Relaxed structures: NbWO4

In strained NbWO4, one W atom in 4 was replaced by Sb or Bi. All runs used one cell of 24 atoms, in which the atoms and the lattice normal to the strained plane relaxed.

NbWO4 (P-6m2), under +1.5% of biaxial strain in the (0001) plane, relaxed in PBE+D3(BJ):
{"group": "P-6m2", "cell": {"a": 2.935, "c": 9.794}, "sites": [["Nb", "1f", "2/3", "1/3", 0.5], ["O", "2g", 0, 0, 0.3789], ["O", "2i", "2/3", "1/3", 0.1225], ["W", "1a", 0, 0, 0]]}

Sb substituting for W in NbWO4 (P-6m2), under +1.5% of biaxial strain in the (0001) plane, 1 in 4, relaxed in PBE+D3(BJ):
{"group": "P-6m2", "cell": {"a": 5.87, "c": 9.812}, "sites": [["Nb", "1b", 0, 0, 0.5], ["Nb", "3k", 0.5003, 0.0006, 0.5], ["O", "2g", 0, 0, 0.1199], ["O", "2h", "1/3", "2/3", 0.3791], ["O", "6n", 0.3328, 0.1664, 0.3796], ["O", "6n", 0.5177, 0.0354, 0.1265], ["Sb", "1c", "1/3", "2/3", 0], ["W", "3j", 0.342, 0.171, 0]]}

Bi substituting for W in NbWO4 (P-6m2), under +1.5% of biaxial strain in the (0001) plane, 1 in 4, relaxed in PBE+D3(BJ):
{"group": "P-6m2", "cell": {"a": 5.87, "c": 9.812}, "sites": [["Bi", "1c", "1/3", "2/3", 0], ["Nb", "1b", 0, 0, 0.5], ["Nb", "3k", 0.5004, 0.0008, 0.5], ["O", "2g", 0, 0, 0.1196], ["O", "2h", "1/3", "2/3", 0.379], ["O", "6n", 0.3326, 0.1663, 0.3796], ["O", "6n", 0.5229, 0.0458, 0.128], ["W", "3j", 0.3441, 0.1721, 0]]}
